Relaxed structures: K4GaI5

In K4GaI5, a fraction x of the K atoms was replaced by Cs. Every composition used one cell of 10 atoms with 4 of these sites, and the atoms and the lattice relaxed.

K4GaI5 (I4), relaxed in PBEsol:
{"group": "I4", "cell": {"a": 10.906, "c": 6.925}, "sites": [["Ga", "2a", 0, 0, 0.4929], ["I", "2a", 0, 0, 0.0417], ["I", "8c", 0.0954, 0.2881, 0.5008], ["K", "8c", 0.0967, 0.2994, 0.0008]]}

CsK3GaI5 (P1), relaxed in PBEsol:
10
Lattice="-5.5107 5.5455 3.5351 5.5711 -5.5451 3.6287 5.5162 5.5506 -3.5344" pbc="T T T"
I 2.286 4.631 0.002
K 1.083 7.841 0.017
Cs 3.324 1.065 0.092
I 6.769 2.38 0.062
Ga 5.531 5.525 0.124
I 5.425 5.506 3.163
K 4.552 -2.224 3.61
I -0.964 3.043 3.56
K 2.203 4.475 3.593
I 3.216 1.062 3.677

CsK3GaI5 (P1), relaxed in r2SCAN:
10
Lattice="-5.6297 5.6498 3.5995 5.693 -5.6405 3.6833 5.616 5.6269 -3.5848" pbc="T T T"
I 2.273 4.695 0.007
K 1.104 7.965 0.022
Cs 3.385 1.087 0.108
I 6.928 2.343 0.063
Ga 5.589 5.638 0.162
I 5.515 5.593 3.186
I -0.988 3.107 3.623
K 4.626 -2.257 3.668
K 2.244 4.532 3.658
I 3.365 1.109 3.75

Cs2K2GaI5 (C2), relaxed in r2SCAN:
{"group": "C2", "cell": {"a": 16.186, "b": 7.466, "c": 11.507, "beta": 134.66}, "sites": [["Cs", "4c", 0.0982, 0.0071, 0.4034], ["Ga", "2a", 0, 0.5171, 0], ["I", "2a", 0, 0.9179, 0], ["I", "4c", 0.085, 0.5069, 0.3878], ["I", "4c", 0.2274, 0.999, 0.8338], ["K", "4c", 0.2056, 0.4991, 0.8017]]}

Cs3KGaI5 (P1), relaxed in r2SCAN:
10
Lattice="-5.9234 5.9362 3.7551 5.9975 -5.9193 3.8422 5.7846 5.7807 -3.7275" pbc="T T T"
I 2.587 4.774 0.01
Cs 3.448 1.058 0.101
I 7.093 2.065 0.128
Cs 1.038 8.242 0.088
I 5.67 5.806 3.167
I -0.924 3.281 3.831
K 2.388 4.671 3.821
Cs 4.84 -2.304 3.872
Ga -0.105 0.168 3.915
I 3.292 1.235 3.901

Cs4GaI5 (I4), relaxed in PBEsol:
{"group": "I4", "cell": {"a": 11.65, "c": 7.575}, "sites": [["Cs", "8c", 0.0923, 0.2989, 0.9951], ["Ga", "2a", 0, 0, 0.486], ["I", "2a", 0, 0, 0.0942], ["I", "8c", 0.0921, 0.2747, 0.4952]]}
